Relaxed structures: Cd4HgS5

One point defect at a time was put into Cd4HgS5: S vacancy (site 1 of 5); S vacancy (site 4 of 5); Hg-on-Cd antisite (site 4 of 4). The perfect cell has 30 atoms. Its lattice was held, and the atoms relaxed.

A neutral S vacancy (site 1 of 5) in Cd4HgS5 (Cm), 30-atom cell, relaxed in PBE (Quantum ESPRESSO):
29
Lattice="-6.3016 -3.6382 0 -6.3016 3.6382 0 2.1005 -1.2127 -17.1315" pbc="T T T"
Cd -6.172 -1.278 -17.117
Cd -4.079 2.346 -17.117
S -3.98 -2.442 -16.436
S -1.976 1.029 -16.436
S -6.226 1.169 -16.353
Hg -4.058 -2.42 -13.83
Hg -2.034 1.087 -13.83
Hg -6.287 1.204 -13.753
S -6.195 -3.644 -12.86
S -8.344 -0.089 -12.86
S -4.16 -0.024 -12.838
Cd -6.283 -3.624 -10.276
Cd -8.405 -0.023 -10.276
Cd -4.224 0.013 -10.247
S -2.105 -1.21 -9.423
S -10.504 -1.198 -9.332
S -6.315 -1.219 -9.332
Cd -2.211 -1.149 -6.865
Cd -6.394 -1.246 -6.73
Cd -10.52 -1.116 -6.73
S -6.369 1.252 -6.007
S -4.248 -2.328 -5.805
S -2.209 1.205 -5.805
Cd -6.742 1.467 -3.538
Cd -4.148 -1.989 -3.163
Cd -2.452 0.948 -3.163
S -6.302 -3.522 -2.568
S -8.503 -0.058 -2.568
Cd -3.996 -0.118 -0.551

A neutral S vacancy (site 4 of 5) in Cd4HgS5 (Cm), 30-atom cell, relaxed in PBE (Quantum ESPRESSO):
29
Lattice="-6.3016 -3.6382 0 -6.3016 3.6382 0 2.1005 -1.2127 -17.1315" pbc="T T T"
Cd -1.895 -1.331 -16.966
S -8.325 -2.451 -16.342
S -4.14 -2.48 -16.342
S -6.139 1.119 -16.064
Hg -4.391 -3.013 -13.867
Hg -7.988 -1.967 -13.867
Hg -5.169 0.559 -13.102
S -0.223 -0.117 -12.879
S -8.413 0.251 -12.879
Cd -6.468 -3.516 -10.345
Cd -8.591 0.084 -10.345
Cd -4.409 0.12 -10.287
S -2.296 -1.1 -9.504
S -10.678 -1.106 -9.448
S -6.481 -1.114 -9.448
Cd -10.594 -1.157 -6.859
Cd -6.396 -1.161 -6.859
Cd -2.201 -1.155 -6.907
S -4.286 -2.368 -6.014
S -6.395 1.267 -6.023
S -2.193 1.257 -6.014
Cd -4.207 -2.387 -3.423
Cd -6.282 1.202 -3.431
Cd -2.137 1.199 -3.423
S -8.404 0.005 -2.612
S -0.005 -0.001 -2.612
S -4.201 0 -2.481
Cd -8.323 0.055 -0.045
Cd -6.31 3.542 -0.045

A neutral Hg-on-Cd antisite (site 4 of 4) in Cd4HgS5 (Cm), 30-atom cell, relaxed in PBE (Quantum ESPRESSO):
30
Lattice="-6.3016 -3.6382 0 -6.3016 3.6382 0 2.1005 -1.2127 -17.1315" pbc="T T T"
S -4.201 -2.426 -16.307
S -6.302 1.213 -16.307
S -2.1 1.213 -16.307
Hg -8.4 -2.424 -13.721
Hg -4.201 -2.428 -13.721
Hg -6.303 1.214 -13.721
S -8.402 0 -12.829
S -4.201 0 -12.839
S 0 0 -12.829
Cd -8.403 0 -10.266
Cd -0.001 0 -10.266
Hg -4.202 0 -10.249
S -10.503 -1.192 -9.402
S -6.32 -1.223 -9.402
S -2.083 -1.223 -9.402
Cd -10.502 -1.212 -6.836
Cd -6.302 -1.213 -6.836
Cd -2.1 -1.213 -6.836
S -4.201 -2.424 -5.993
S -6.3 1.212 -5.993
S -2.102 1.212 -5.993
Cd -4.201 -2.425 -3.427
Cd -6.301 1.212 -3.427
Cd -2.101 1.212 -3.427
S -8.402 0 -2.582
S -4.201 0 -2.581
S 0 0 -2.582
Cd -8.402 0 -0.014
Cd -4.201 0 -0.013
Cd 0 0 -0.014
